Relaxed structures: GeTe

One point defect at a time was put into GeTe: Ge vacancy; Te vacancy; Ge-on-Te antisite. The perfect cell has 32 atoms. Its lattice was held, and the atoms relaxed.

A neutral Ge vacancy in GeTe (R3m), 32-atom cell, relaxed in PBEsol (VASP):
{"group": "R3m", "cell": {"a": 16.677, "c": 10.481}, "sites": [["Ge", "9b", 0.0843, 0.1687, 0.6651], ["Ge", "9b", 0.1628, 0.0814, 0.3276], ["Ge", "9b", 0.1688, 0.3376, 0.3443], ["Ge", "18c", 0.0873, 0.4163, 0.6631], ["Te", "3a", 0, 0, 0.5191], ["Te", "9b", 0.0001, 0.5, 0.5208], ["Te", "9b", 0.0848, 0.1695, 0.1894], ["Te", "9b", 0.1648, 0.0824, 0.8565], ["Te", "18c", 0.0838, 0.4167, 0.1888]]}

A neutral Te vacancy in GeTe (R3m), 32-atom cell, relaxed in PBE (GPAW):
{"group": "R3m", "cell": {"a": 16.874, "c": 10.864}, "sites": [["Ge", "3a", 0, 0, 0.9962], ["Ge", "9b", 0.0695, 0.139, 0.663], ["Ge", "9b", 0.1667, 0.3334, 0.3262], ["Ge", "9b", 0.1698, 0.0849, 0.3232], ["Ge", "18c", 0.0011, 0.2549, 0.9978], ["Te", "9b", 0.0836, 0.1673, 0.1864], ["Te", "9b", 0.1675, 0.335, 0.8567], ["Te", "9b", 0.1689, 0.0845, 0.8608], ["Te", "18c", 0.0008, 0.2449, 0.5297]]}

A neutral Te vacancy in GeTe (R3m), 32-atom cell, relaxed in PBEsol (VASP):
{"group": "R3m", "cell": {"a": 16.677, "c": 10.481}, "sites": [["Ge", "3a", 0, 0, 0.9991], ["Ge", "9b", 0.0592, 0.1184, 0.6797], ["Ge", "9b", 0.1681, 0.3363, 0.3242], ["Ge", "9b", 0.1712, 0.0856, 0.331], ["Ge", "18c", 0.0138, 0.2668, 0.0147], ["Te", "9b", 0.0826, 0.1651, 0.1749], ["Te", "9b", 0.1697, 0.0848, 0.8492], ["Te", "9b", 0.1698, 0.3396, 0.8507], ["Te", "18c", 0.0039, 0.2499, 0.5156]]}

A neutral Ge-on-Te antisite in GeTe (R3m), 32-atom cell, spin-polarized, relaxed in PBE (GPAW):
{"group": "R3m", "cell": {"a": 16.874, "c": 10.864}, "sites": [["Ge", "3a", 0, 0, 0.518], ["Ge", "3a", 0, 0, 0.9972], ["Ge", "9b", 0.0774, 0.1548, 0.6434], ["Ge", "9b", 0.1641, 0.0821, 0.3356], ["Ge", "9b", 0.167, 0.3339, 0.3294], ["Ge", "18c", 0.0006, 0.2491, 0.9968], ["Te", "9b", 0.0838, 0.1676, 0.1941], ["Te", "9b", 0.1669, 0.3337, 0.8611], ["Te", "9b", 0.167, 0.0835, 0.8617], ["Te", "18c", 0.001, 0.2498, 0.5273]]}

A neutral Ge-on-Te antisite in GeTe (R3m), 32-atom cell, spin-polarized, relaxed in PBEsol (VASP):
{"group": "R3m", "cell": {"a": 16.677, "c": 10.481}, "sites": [["Ge", "3a", 0, 0, 0.5099], ["Ge", "3a", 0, 0, 0.9982], ["Ge", "9b", 0.0759, 0.1519, 0.6483], ["Ge", "9b", 0.1618, 0.0809, 0.3423], ["Ge", "9b", 0.1669, 0.3339, 0.3316], ["Ge", "18c", 0.0014, 0.2497, 0.0007], ["Te", "9b", 0.0838, 0.1676, 0.1897], ["Te", "9b", 0.1663, 0.0832, 0.8559], ["Te", "9b", 0.1677, 0.3354, 0.859], ["Te", "18c", 0.0007, 0.2497, 0.5239]]}
